Relaxed structures: Ba2GaSe4

In Ba2GaSe4, every Ba atom was replaced by Ca or Sr. Each began in the structure of Ba2GaSe4, and the atoms and the lattice relaxed within its symmetry.

Ba2GaSe4 (P21/c), relaxed in PBEsol (our DFT code):
{"group": "P2_1/c", "cell": {"a": 13.12, "b": 6.394, "c": 20.429, "beta": 104.25}, "sites": [["Ba", "4e", 0.1078, 0.7346, 0.7167], ["Ba", "4e", 0.1465, 0.244, 0.5489], ["Ba", "4e", 0.3808, 0.7387, 0.5382], ["Ba", "4e", 0.474, 0.7329, 0.812], ["Ga", "4e", 0.1137, 0.6744, 0.402], ["Ga", "4e", 0.3041, 0.181, 0.3996], ["Se", "4e", 0.0444, 0.2357, 0.6792], ["Se", "4e", 0.116, 0.7457, 0.5163], ["Se", "4e", 0.1255, 0.2, 0.8838], ["Se", "4e", 0.2725, 0.6935, 0.8736], ["Se", "4e", 0.3118, 0.5773, 0.1755], ["Se", "4e", 0.3131, 0.549, 0.6746], ["Se", "4e", 0.3908, 0.2365, 0.5181], ["Se", "4e", 0.4217, 0.2282, 0.8336]]}

Ba2GaSe4 (P21/c), relaxed in r2SCAN (our DFT code):
{"group": "P2_1/c", "cell": {"a": 13.309, "b": 6.482, "c": 20.87, "beta": 104.33}, "sites": [["Ba", "4e", 0.1069, 0.7345, 0.7163], ["Ba", "4e", 0.1454, 0.2442, 0.5485], ["Ba", "4e", 0.3813, 0.7379, 0.538], ["Ba", "4e", 0.472, 0.7321, 0.8126], ["Ga", "4e", 0.1152, 0.6772, 0.4016], ["Ga", "4e", 0.3033, 0.1838, 0.4007], ["Se", "4e", 0.0413, 0.2354, 0.6778], ["Se", "4e", 0.1163, 0.7463, 0.5134], ["Se", "4e", 0.1277, 0.1927, 0.8843], ["Se", "4e", 0.2709, 0.6859, 0.8743], ["Se", "4e", 0.3123, 0.5806, 0.1752], ["Se", "4e", 0.3133, 0.5506, 0.6742], ["Se", "4e", 0.3889, 0.2356, 0.5173], ["Se", "4e", 0.4192, 0.227, 0.8365]]}

Ba2GaSe4 (P21/c), relaxed in rev-vdW-DF2 (CP2K):
{"group": "P2_1/c", "cell": {"a": 13.377, "b": 6.507, "c": 20.94, "beta": 104.74}, "sites": [["Ba", "4e", 0.1101, 0.7325, 0.719], ["Ba", "4e", 0.147, 0.2447, 0.5495], ["Ba", "4e", 0.382, 0.7396, 0.5382], ["Ba", "4e", 0.4718, 0.7308, 0.814], ["Ga", "4e", 0.1112, 0.6837, 0.4022], ["Ga", "4e", 0.2994, 0.1921, 0.3989], ["Se", "4e", 0.0467, 0.2323, 0.6801], ["Se", "4e", 0.1159, 0.748, 0.5161], ["Se", "4e", 0.1217, 0.1926, 0.8853], ["Se", "4e", 0.2704, 0.6858, 0.8749], ["Se", "4e", 0.3135, 0.5762, 0.1765], ["Se", "4e", 0.3147, 0.5457, 0.6752], ["Se", "4e", 0.3899, 0.2392, 0.5175], ["Se", "4e", 0.4178, 0.2253, 0.8343]]}

Ca2GaSe4 (P21/c), relaxed in r2SCAN (our DFT code):
{"group": "P2_1/c", "cell": {"a": 12.888, "b": 6.033, "c": 18.836, "beta": 97.09}, "sites": [["Ca", "4e", 0.0646, 0.7354, 0.6864], ["Ca", "4e", 0.1255, 0.2422, 0.5443], ["Ca", "4e", 0.3338, 0.7492, 0.077], ["Ca", "4e", 0.4623, 0.7459, 0.3083], ["Ga", "4e", 0.1477, 0.665, 0.4078], ["Ga", "4e", 0.3365, 0.1735, 0.423], ["Se", "4e", 0.0051, 0.2358, 0.6705], ["Se", "4e", 0.1018, 0.7431, 0.529], ["Se", "4e", 0.1547, 0.2274, 0.8885], ["Se", "4e", 0.2711, 0.558, 0.2117], ["Se", "4e", 0.2777, 0.5448, 0.7104], ["Se", "4e", 0.3276, 0.729, 0.9186], ["Se", "4e", 0.3581, 0.2471, 0.0486], ["Se", "4e", 0.4634, 0.2457, 0.8435]]}

Ca2GaSe4 (P21/c), relaxed in rev-vdW-DF2 (CP2K):
{"group": "P2_1/c", "cell": {"a": 12.94, "b": 6.019, "c": 18.797, "beta": 97.1}, "sites": [["Ca", "4e", 0.0619, 0.7326, 0.6866], ["Ca", "4e", 0.123, 0.2448, 0.5434], ["Ca", "4e", 0.3287, 0.7459, 0.0832], ["Ca", "4e", 0.461, 0.7482, 0.3091], ["Ga", "4e", 0.1536, 0.6728, 0.4074], ["Ga", "4e", 0.3417, 0.1774, 0.4274], ["Se", "4e", 0.0047, 0.2328, 0.6702], ["Se", "4e", 0.1008, 0.7462, 0.5308], ["Se", "4e", 0.1574, 0.2294, 0.8887], ["Se", "4e", 0.2661, 0.5549, 0.2191], ["Se", "4e", 0.2732, 0.5378, 0.7156], ["Se", "4e", 0.3377, 0.7337, 0.926], ["Se", "4e", 0.3554, 0.2438, 0.0554], ["Se", "4e", 0.4667, 0.245, 0.8423]]}

Sr2GaSe4 (P21/c), relaxed in r2SCAN (our DFT code):
{"group": "P2_1/c", "cell": {"a": 12.827, "b": 6.202, "c": 20.288, "beta": 104.52}, "sites": [["Ga", "4e", 0.1122, 0.6659, 0.4015], ["Ga", "4e", 0.3029, 0.1753, 0.4015], ["Se", "4e", 0.0469, 0.2378, 0.6824], ["Se", "4e", 0.116, 0.7461, 0.5162], ["Se", "4e", 0.1182, 0.2204, 0.8888], ["Se", "4e", 0.2774, 0.7107, 0.8756], ["Se", "4e", 0.3098, 0.5694, 0.1789], ["Se", "4e", 0.3123, 0.5437, 0.6771], ["Se", "4e", 0.3886, 0.237, 0.5213], ["Se", "4e", 0.4267, 0.2307, 0.8386], ["Sr", "4e", 0.1086, 0.7333, 0.7189], ["Sr", "4e", 0.1457, 0.2427, 0.5508], ["Sr", "4e", 0.3773, 0.7384, 0.5396], ["Sr", "4e", 0.4735, 0.7349, 0.8124]]}

Sr2GaSe4 (P21/c), relaxed in rev-vdW-DF2 (CP2K):
{"group": "P2_1/c", "cell": {"a": 12.83, "b": 6.205, "c": 20.331, "beta": 105.06}, "sites": [["Ga", "4e", 0.1086, 0.6694, 0.4017], ["Ga", "4e", 0.2994, 0.1774, 0.4001], ["Se", "4e", 0.0524, 0.2364, 0.6856], ["Se", "4e", 0.1119, 0.2255, 0.8909], ["Se", "4e", 0.1163, 0.7473, 0.5186], ["Se", "4e", 0.2783, 0.7168, 0.876], ["Se", "4e", 0.3107, 0.5636, 0.1801], ["Se", "4e", 0.3132, 0.5384, 0.6784], ["Se", "4e", 0.3907, 0.2389, 0.522], ["Se", "4e", 0.4258, 0.2301, 0.8369], ["Sr", "4e", 0.1116, 0.7322, 0.7216], ["Sr", "4e", 0.1478, 0.2433, 0.5524], ["Sr", "4e", 0.3783, 0.7392, 0.5394], ["Sr", "4e", 0.4738, 0.7335, 0.813]]}

Ca2GaSe4 (P21/c), held on the lattice of Ba2GaSe4, relaxed in PBEsol (our DFT code):
{"group": "P2_1/c", "cell": {"a": 13.12, "b": 6.394, "c": 20.429, "beta": 104.25}, "sites": [["Ca", "4e", 0.07, 0.7256, 0.6913], ["Ca", "4e", 0.1201, 0.2418, 0.5505], ["Ca", "4e", 0.338, 0.7399, 0.0895], ["Ca", "4e", 0.4255, 0.7216, 0.3372], ["Ga", "4e", 0.1392, 0.6624, 0.4219], ["Ga", "4e", 0.3292, 0.1789, 0.4468], ["Se", "4e", 0.0085, 0.2428, 0.6693], ["Se", "4e", 0.1026, 0.7417, 0.5326], ["Se", "4e", 0.143, 0.2151, 0.9082], ["Se", "4e", 0.2731, 0.5593, 0.2115], ["Se", "4e", 0.2936, 0.5669, 0.7135], ["Se", "4e", 0.3175, 0.7101, 0.9403], ["Se", "4e", 0.3527, 0.2493, 0.0664], ["Se", "4e", 0.435, 0.2429, 0.871]]}

Ca2GaSe4 (P21/c), held on the lattice of Ba2GaSe4, relaxed in r2SCAN (our DFT code):
{"group": "P2_1/c", "cell": {"a": 13.308, "b": 6.482, "c": 20.867, "beta": 104.31}, "sites": [["Ca", "4e", 0.0833, 0.7173, 0.6736], ["Ca", "4e", 0.1202, 0.2396, 0.5433], ["Ca", "4e", 0.3422, 0.7385, 0.0869], ["Ca", "4e", 0.4257, 0.7176, 0.3389], ["Ga", "4e", 0.1345, 0.6669, 0.4212], ["Ga", "4e", 0.3262, 0.1817, 0.4463], ["Se", "4e", 0.0204, 0.2418, 0.6585], ["Se", "4e", 0.1069, 0.742, 0.5335], ["Se", "4e", 0.1439, 0.2029, 0.9048], ["Se", "4e", 0.2849, 0.5651, 0.2111], ["Se", "4e", 0.3065, 0.5667, 0.7118], ["Se", "4e", 0.3087, 0.7012, 0.9362], ["Se", "4e", 0.3521, 0.2474, 0.5633], ["Se", "4e", 0.4341, 0.2378, 0.8754]]}

Ca2GaSe4 (P21/c), held on the lattice of Ba2GaSe4, relaxed in rev-vdW-DF2 (CP2K):
{"group": "P2_1/c", "cell": {"a": 13.379, "b": 6.509, "c": 20.931, "beta": 104.72}, "sites": [["Ca", "4e", 0.0701, 0.7234, 0.6925], ["Ca", "4e", 0.1195, 0.2417, 0.5478], ["Ca", "4e", 0.3381, 0.741, 0.0902], ["Ca", "4e", 0.4223, 0.7192, 0.3385], ["Ga", "4e", 0.1395, 0.6703, 0.4209], ["Ga", "4e", 0.3329, 0.1858, 0.4481], ["Se", "4e", 0.01, 0.24, 0.6696], ["Se", "4e", 0.1035, 0.7445, 0.5321], ["Se", "4e", 0.1445, 0.2089, 0.9084], ["Se", "4e", 0.2719, 0.5592, 0.2124], ["Se", "4e", 0.2953, 0.5663, 0.7141], ["Se", "4e", 0.3191, 0.7056, 0.9421], ["Se", "4e", 0.3527, 0.2489, 0.0674], ["Se", "4e", 0.4358, 0.2412, 0.8713]]}
